Relaxed structures: Pb2GeSn

Superlattices of Pb2GeSn and Pb2CSn were built with (001) interfaces. Each has n planes of Ge and then n of C, and n was varied. Each stands free: its atoms and lattice relaxed, so the two kinds of layer share one in-plane lattice. The two pure crystals are given unstrained, in the same structure.

Pb2GeSn (P-4m2), relaxed in revTPSS (VASP):
{"group": "P-4m2", "cell": {"a": 4.65, "c": 6.545}, "sites": [["Ge", "1c", 0.5, 0.5, 0.5], ["Pb", "2g", 0, 0.5, 0.7345], ["Sn", "1a", 0, 0, 0]]}

Pb2GeSn (P-4m2), relaxed in LDA (CP2K):
{"group": "P-4m2", "cell": {"a": 4.497, "c": 6.361}, "sites": [["Ge", "1c", 0.5, 0.5, 0.5], ["Pb", "2g", 0, 0.5, 0.7355], ["Sn", "1a", 0, 0, 0]]}

Pb4GeCSn2 (P-4m2), 1 + 1 superlattice, relaxed in revTPSS (VASP):
{"group": "P-4m2", "cell": {"a": 4.358, "c": 13.315}, "sites": [["C", "1b", 0.5, 0.5, 0], ["Ge", "1c", 0.5, 0.5, 0.5], ["Pb", "2g", 0, 0.5, 0.0855], ["Pb", "2g", 0, 0.5, 0.6251], ["Sn", "2e", 0, 0, 0.2346]]}

Pb4GeCSn2 (P-4m2), 1 + 1 superlattice, relaxed in LDA (CP2K):
{"group": "P-4m2", "cell": {"a": 4.284, "c": 12.49}, "sites": [["C", "1b", 0.5, 0.5, 0], ["Ge", "1c", 0.5, 0.5, 0.5], ["Pb", "2g", 0, 0.5, 0.0889], ["Pb", "2g", 0, 0.5, 0.6263], ["Sn", "2e", 0, 0, 0.2336]]}

Pb4GeCSn2 (P-4m2), 2 + 2 superlattice, relaxed in PBEsol (VASP) (doubtful: differences from other cells or methods may come from unequal k-meshes, smearings or other settings):
{"group": "P-4m2", "cell": {"a": 4.235, "c": 27.629}, "sites": [["C", "2f", 0.5, 0.5, 0.1178], ["Ge", "2f", 0.5, 0.5, 0.3675], ["Pb", "2g", 0, 0.5, 0.1599], ["Pb", "2g", 0, 0.5, 0.4289], ["Pb", "2g", 0, 0.5, 0.6936], ["Pb", "2g", 0, 0.5, 0.925], ["Sn", "1a", 0, 0, 0], ["Sn", "1d", 0, 0, 0.5], ["Sn", "2e", 0, 0, 0.235]]}

Pb4GeCSn2 (P-4m2), 2 + 2 superlattice, relaxed in LDA (CP2K) (doubtful: it relaxed to a cell whose proportions differ from the given one's by over 8%):
{"group": "P-4m2", "cell": {"a": 4.296, "c": 24.849}, "sites": [["C", "2f", 0.5, 0.5, 0.1166], ["Ge", "2f", 0.5, 0.5, 0.3663], ["Pb", "2g", 0, 0.5, 0.1606], ["Pb", "2g", 0, 0.5, 0.4289], ["Pb", "2g", 0, 0.5, 0.6972], ["Pb", "2g", 0, 0.5, 0.9286], ["Sn", "1a", 0, 0, 0], ["Sn", "1d", 0, 0, 0.5], ["Sn", "2e", 0, 0, 0.233]]}

Pb4GeCSn2 (P-4m2), 3 + 3 superlattice, relaxed in PBEsol (VASP):
{"group": "P-4m2", "cell": {"a": 4.292, "c": 40.376}, "sites": [["C", "1b", 0.5, 0.5, 0], ["C", "2f", 0.5, 0.5, 0.1564], ["Ge", "1c", 0.5, 0.5, 0.5], ["Ge", "2f", 0.5, 0.5, 0.323], ["Pb", "2g", 0, 0.5, 0.0285], ["Pb", "2g", 0, 0.5, 0.1849], ["Pb", "2g", 0, 0.5, 0.3642], ["Pb", "2g", 0, 0.5, 0.5411], ["Pb", "2g", 0, 0.5, 0.7183], ["Pb", "2g", 0, 0.5, 0.8722], ["Sn", "2e", 0, 0, 0.0782], ["Sn", "2e", 0, 0, 0.2346], ["Sn", "2e", 0, 0, 0.4114]]}

Pb4GeCSn2 (P-4m2), 3 + 3 superlattice, relaxed in LDA (CP2K):
{"group": "P-4m2", "cell": {"a": 4.276, "c": 37.656}, "sites": [["C", "1b", 0.5, 0.5, 0], ["C", "2f", 0.5, 0.5, 0.1554], ["Ge", "1c", 0.5, 0.5, 0.5], ["Ge", "2f", 0.5, 0.5, 0.3221], ["Pb", "2g", 0, 0.5, 0.0297], ["Pb", "2g", 0, 0.5, 0.1849], ["Pb", "2g", 0, 0.5, 0.3639], ["Pb", "2g", 0, 0.5, 0.5418], ["Pb", "2g", 0, 0.5, 0.72], ["Pb", "2g", 0, 0.5, 0.8744], ["Sn", "2e", 0, 0, 0.0776], ["Sn", "2e", 0, 0, 0.2334], ["Sn", "2e", 0, 0, 0.411]]}

Pb2CSn (P-4m2), unstable to distortion according to a learned potential, relaxed in LDA (CP2K):
{"group": "P-4m2", "cell": {"a": 3.513, "c": 8.068}, "sites": [["C", "1c", 0.5, 0.5, 0.5], ["Pb", "2g", 0, 0.5, 0.6685], ["Sn", "1a", 0, 0, 0]]}
